Crystal record: CaTiCl5 (C2/c)

The starting structure is that of CaTiF5 (C2/c), with F replaced by Cl.

How was it computed?
Structure relaxed by PBEsol in the program GPAW. Relaxed separately: the machine-learned potential PET-OMat-S.

Computing times, on virtual CPUs of a shared server
Method | k-points | One run
PBEsol (GPAW) | 4×4×3 | 3.4 min on 8 CPUs
PET-OMat-S | n/a | under 1 s on 1 CPU
One run is the wall time to compute the 14-atom cell from scratch, at fixed geometry with those k-points, plus any analysis of its bands, orbitals and charges, which differs between methods.

A machine-learned potential finds that this structure, once disturbed, distorts and gains at least 9 meV per atom. The spins were started parallel, and another order may lie lower.

What does the calculation predict?
Property | Method and value
Band gap (eV) | PBEsol gives 0.02
Formation energy (eV/atom) | PBEsol gives −1.937, PET-OMat-S gives −2.057
Spin moment per atom (μB) | PBEsol gives 0.14
Volume per atom (Å³) | PBEsol gives 25.65, PET-OMat-S gives 27.39

The PBEsol gap is so narrow that the bands may be crossed or inverted.

What is known of its stability?
At 0 K, PET-OMat-S finds it unstable, with imaginary vibration at the zone centre (down to 54i cm⁻¹).

Where are the atoms?
data_CaTiCl5
_symmetry_space_group_name_H-M 'C2/c'
_symmetry_Int_Tables_number 15
_cell_length_a 10.919
_cell_length_b 7.781
_cell_length_c 9.252
_cell_angle_alpha 90
_cell_angle_beta 113.96
_cell_angle_gamma 90
loop_
_atom_site_label
_atom_site_fract_x
_atom_site_fract_y
_atom_site_fract_z
Cl1 0.229 0.0605 0.1256
Cl2 0 0.0889 0.75
Cl3 0.0452 0.3026 0.4801
Ca1 0 0.5505 0.25
Ti1 0 0 0

Ca has 7 Cl at 2.71 to 2.96 Å; Ti has 6 Cl at 2.34 to 2.43 Å.